Relaxed structures: BaInGe

One point defect at a time was put into BaInGe: In vacancy; Ge-on-In antisite; C interstitial. The perfect cell has 27 atoms. Its lattice was held, and the atoms relaxed.

BaInGe (P3m1), relaxed in r2SCAN (VASP):
{"group": "P3m1", "cell": {"a": 4.587, "c": 5.226}, "sites": [["Ba", "1a", 0, 0, 0.0054], ["Ge", "1b", "1/3", "2/3", 0.429], ["In", "1c", "2/3", "1/3", 0.5454]]}

BaInGe (P3m1), relaxed in PBEsol (GPAW):
{"group": "P3m1", "cell": {"a": 4.559, "c": 5.088}, "sites": [["Ba", "1a", 0, 0, 0.9944], ["Ge", "1b", "1/3", "2/3", 0.5715], ["In", "1c", "2/3", "1/3", 0.4543]]}

A neutral In vacancy in BaInGe (P3m1), 27-atom cell, relaxed in r2SCAN (VASP):
{"group": "R3m", "cell": {"a": 13.76, "c": 15.679}, "sites": [["Ba", "9b", 0.2141, 0.1071, 0.7786], ["Ba", "9b", 0.2159, 0.1079, 0.1043], ["Ba", "9b", 0.218, 0.4359, 0.1086], ["Ge", "9b", 0.1038, 0.2075, 0.9422], ["Ge", "9b", 0.1107, 0.5553, 0.2876], ["Ge", "9b", 0.1111, 0.2221, 0.2624], ["In", "3a", 0, 0, 0.2998], ["In", "3a", 0, 0, 0.5817], ["In", "18c", 0.0009, 0.3388, 0.6079]]}

A neutral In vacancy in BaInGe (P3m1), 27-atom cell, relaxed in PBEsol (GPAW):
{"group": "R3m", "cell": {"a": 13.676, "c": 15.263}, "sites": [["Ba", "9b", 0.2145, 0.1072, 0.4437], ["Ba", "9b", 0.2152, 0.1076, 0.7718], ["Ba", "9b", 0.2176, 0.4351, 0.7756], ["Ge", "9b", 0.102, 0.204, 0.6087], ["Ge", "9b", 0.1106, 0.5553, 0.9535], ["Ge", "9b", 0.111, 0.5555, 0.5976], ["In", "3a", 0, 0, 0.247], ["In", "3a", 0, 0, 0.967], ["In", "18c", 0.0019, 0.3397, 0.2744]]}

A neutral Ge-on-In antisite in BaInGe (P3m1), 27-atom cell, relaxed in r2SCAN (VASP):
{"group": "R3m", "cell": {"a": 13.76, "c": 15.679}, "sites": [["Ba", "9b", 0.2177, 0.1089, 0.1108], ["Ba", "9b", 0.218, 0.109, 0.7803], ["Ba", "9b", 0.2214, 0.4429, 0.1129], ["Ge", "3a", 0, 0, 0.9666], ["Ge", "9b", 0.1069, 0.2137, 0.9204], ["Ge", "9b", 0.1104, 0.5552, 0.2517], ["Ge", "9b", 0.1108, 0.2215, 0.254], ["In", "3a", 0, 0, 0.2964], ["In", "3a", 0, 0, 0.6207], ["In", "18c", 0.0015, 0.3338, 0.6275]]}

A neutral Ge-on-In antisite in BaInGe (P3m1), 27-atom cell, relaxed in PBEsol (GPAW):
{"group": "R3m", "cell": {"a": 13.676, "c": 15.263}, "sites": [["Ba", "9b", 0.218, 0.109, 0.7779], ["Ba", "9b", 0.2181, 0.1091, 0.4464], ["Ba", "9b", 0.2213, 0.4427, 0.7796], ["Ge", "3a", 0, 0, 0.6334], ["Ge", "9b", 0.1071, 0.2142, 0.587], ["Ge", "9b", 0.1102, 0.5551, 0.9187], ["Ge", "9b", 0.1108, 0.2217, 0.9213], ["In", "3a", 0, 0, 0.2859], ["In", "3a", 0, 0, 0.9631], ["In", "18c", 0.0014, 0.3341, 0.2941]]}

A neutral C interstitial in BaInGe (P3m1), 27-atom cell, relaxed in r2SCAN (VASP):
28
Lattice="0 7.9441 5.2264 -6.8798 3.9721 -5.2264 -6.8798 -3.9721 5.2264" pbc="T T T"
In -4.668 2.809 -3.134
In -9.761 2.385 -2.556
In -7.067 6.669 -2.392
Ge -11.548 1.307 -0.333
Ba -7.038 3.9 -0.135
In -6.846 6.662 2.148
In -2.491 6.662 2.148
In -4.668 2.7 2.275
Ge -11.548 1.555 2.352
Ge -9.175 5.347 2.511
In -6.455 -1.587 2.671
In -11.548 6.971 2.743
Ge -7.018 9.32 2.738
Ge -6.877 1.228 2.783
Ge -2.46 1.228 2.783
In -9.15 2.697 2.834
Ge -4.668 5.317 2.939
Ba -11.548 4.316 5.021
C -11.548 7.319 4.998
Ba -4.668 8.08 5.014
Ba -9.179 -0.072 5.091
Ba -6.906 3.959 5.186
Ba -2.431 3.959 5.186
Ba -8.741 7.669 5.278
Ba -0.595 7.669 5.278
Ba -4.668 0.395 5.42
Ge -7.042 1.375 7.737
Ge -9.199 5.348 7.964

A neutral C interstitial in BaInGe (P3m1), 27-atom cell, relaxed in PBEsol (GPAW):
28
Lattice="0 7.8956 5.0876 -6.8378 3.9478 -5.0876 -6.8378 -3.9478 5.0876" pbc="T T T"
In -4.64 2.758 -3.009
In -7.061 6.637 -2.5
In -9.77 2.323 -2.438
Ge -11.478 1.313 -0.18
Ba -6.943 3.907 -0.204
In -6.8 6.617 2.082
In -2.479 6.617 2.082
In -4.64 2.692 2.255
Ge -11.478 1.522 2.507
Ge -9.126 5.338 2.45
In -6.348 -1.625 2.649
In -9.057 2.689 2.588
Ge -7.014 9.256 2.643
Ge -6.814 1.195 2.694
Ge -2.466 1.195 2.694
In -11.478 7.007 2.667
Ge -4.64 5.294 2.865
Ba -9.175 -0.041 4.883
Ba -11.478 4.275 4.86
C -11.478 7.266 4.913
Ba -4.64 8.042 4.875
Ba -6.883 3.941 5.036
Ba -2.397 3.941 5.036
Ba -8.672 7.606 5.153
Ba -0.608 7.606 5.153
Ba -4.64 0.416 5.279
Ge -6.991 1.39 7.538
Ge -9.104 5.308 7.73
